Relaxed structures: Na2AgF3

In Na2AgF3, every Na atom was replaced by Li, K, Rb or Cs. Each began in the structure of Na2AgF3, and the atoms and the lattice relaxed within its symmetry.

Na2AgF3 (Immm), relaxed in PBEsol (our DFT code):
{"group": "Immm", "cell": {"a": 3.285, "b": 4.729, "c": 10.24}, "sites": [["Ag", "2a", 0, 0, 0], ["F", "2d", 0, 0.5, 0], ["F", "4j", 0, 0.5, 0.319], ["Na", "4i", 0, 0, 0.335]]}

Na2AgF3 (Immm), relaxed in vdW-DF3-opt1 (Quantum ESPRESSO):
{"group": "Immm", "cell": {"a": 3.28, "b": 4.719, "c": 10.232}, "sites": [["Ag", "2a", 0, 0, 0], ["F", "2d", 0, 0.5, 0], ["F", "4j", 0, 0.5, 0.3184], ["Na", "4i", 0, 0, 0.3354]]}

Na2AgF3 (Immm), relaxed in r2SCAN+SOC (our DFT code):
{"group": "Immm", "cell": {"a": 3.273, "b": 4.725, "c": 10.219}, "sites": [["Ag", "2a", 0, 0, 0], ["F", "2d", 0, 0.5, 0], ["F", "4j", 0, 0.5, 0.3171], ["Na", "4i", 0, 0, 0.3349]]}

Li2AgF3 (Immm), unstable to distortion according to a learned potential, relaxed in PBEsol (our DFT code):
{"group": "Immm", "cell": {"a": 2.899, "b": 4.694, "c": 9.493}, "sites": [["Ag", "2a", 0, 0, 0], ["F", "2d", 0, 0.5, 0], ["F", "4j", 0, 0.5, 0.2939], ["Li", "4i", 0, 0, 0.3327]]}

Li2AgF3 (Immm), unstable to distortion according to a learned potential, relaxed in vdW-DF3-opt1 (Quantum ESPRESSO):
{"group": "Immm", "cell": {"a": 2.899, "b": 4.672, "c": 9.497}, "sites": [["Ag", "2a", 0, 0, 0], ["F", "2d", 0, 0.5, 0], ["F", "4j", 0, 0.5, 0.2936], ["Li", "4i", 0, 0, 0.3331]]}

Li2AgF3 (Immm), unstable to distortion according to a learned potential, relaxed in r2SCAN+SOC (our DFT code):
{"group": "Immm", "cell": {"a": 2.9, "b": 4.713, "c": 9.484}, "sites": [["Ag", "2a", 0, 0, 0], ["F", "2d", 0, 0.5, 0], ["F", "4j", 0, 0.5, 0.2931], ["Li", "4i", 0, 0, 0.3325]]}

K2AgF3 (Immm), relaxed in PBEsol (our DFT code):
{"group": "Immm", "cell": {"a": 3.658, "b": 5.2, "c": 10.78}, "sites": [["Ag", "2a", 0, 0, 0], ["F", "2d", 0, 0.5, 0], ["F", "4j", 0, 0.5, 0.3471], ["K", "4i", 0, 0, 0.3342]]}

K2AgF3 (Immm), relaxed in vdW-DF3-opt1 (Quantum ESPRESSO):
{"group": "Immm", "cell": {"a": 3.65, "b": 5.169, "c": 10.709}, "sites": [["Ag", "2a", 0, 0, 0], ["F", "2d", 0, 0.5, 0], ["F", "4j", 0, 0.5, 0.3459], ["K", "4i", 0, 0, 0.3335]]}

K2AgF3 (Immm), relaxed in r2SCAN+SOC (our DFT code):
{"group": "Immm", "cell": {"a": 3.668, "b": 5.21, "c": 10.832}, "sites": [["Ag", "2a", 0, 0, 0], ["F", "2d", 0, 0.5, 0], ["F", "4j", 0, 0.5, 0.3464], ["K", "4i", 0, 0, 0.3336]]}

Rb2AgF3 (Immm), unstable to distortion according to a learned potential, relaxed in PBEsol (our DFT code):
{"group": "Immm", "cell": {"a": 3.773, "b": 5.454, "c": 11.147}, "sites": [["Ag", "2a", 0, 0, 0], ["F", "2d", 0, 0.5, 0], ["F", "4j", 0, 0.5, 0.3598], ["Rb", "4i", 0, 0, 0.3322]]}

Rb2AgF3 (Immm), unstable to distortion according to a learned potential, relaxed in vdW-DF3-opt1 (Quantum ESPRESSO):
{"group": "Immm", "cell": {"a": 3.771, "b": 5.423, "c": 11.086}, "sites": [["Ag", "2a", 0, 0, 0], ["F", "2d", 0, 0.5, 0], ["F", "4j", 0, 0.5, 0.3595], ["Rb", "4i", 0, 0, 0.3311]]}

Rb2AgF3 (Immm), unstable to distortion according to a learned potential, relaxed in r2SCAN+SOC (our DFT code):
{"group": "Immm", "cell": {"a": 3.789, "b": 5.47, "c": 11.23}, "sites": [["Ag", "2a", 0, 0, 0], ["F", "2d", 0, 0.5, 0], ["F", "4j", 0, 0.5, 0.3597], ["Rb", "4i", 0, 0, 0.3314]]}

Cs2AgF3 (Immm), unstable to distortion according to a learned potential, relaxed in PBEsol (our DFT code):
{"group": "Immm", "cell": {"a": 3.865, "b": 5.722, "c": 11.753}, "sites": [["Ag", "2a", 0, 0, 0], ["Cs", "4i", 0, 0, 0.3309], ["F", "2d", 0, 0.5, 0], ["F", "4j", 0, 0.5, 0.3732]]}

Cs2AgF3 (Immm), unstable to distortion according to a learned potential, relaxed in vdW-DF3-opt1 (Quantum ESPRESSO):
{"group": "Immm", "cell": {"a": 3.862, "b": 5.682, "c": 11.709}, "sites": [["Ag", "2a", 0, 0, 0], ["Cs", "4i", 0, 0, 0.3298], ["F", "2d", 0, 0.5, 0], ["F", "4j", 0, 0.5, 0.3733]]}

Cs2AgF3 (Immm), unstable to distortion according to a learned potential, relaxed in r2SCAN+SOC (our DFT code):
{"group": "Immm", "cell": {"a": 3.898, "b": 5.763, "c": 11.886}, "sites": [["Ag", "2a", 0, 0, 0], ["Cs", "4i", 0, 0, 0.3305], ["F", "2d", 0, 0.5, 0], ["F", "4j", 0, 0.5, 0.3737]]}
